Relaxed structures: TiO2

In TiO2, every Ti atom was replaced by Ge, Sn or Hf. Each began in the structure of TiO2, and the atoms and the lattice relaxed within its symmetry.

HfO2 (P42/mnm), held on the lattice of TiO2, relaxed in LDA (VASP):
{"group": "P4_2/mnm", "cell": {"a": 4.555, "c": 2.923}, "sites": [["Hf", "2b", 0, 0, 0.5], ["O", "4g", 0.2003, 0.7997, 0]]}
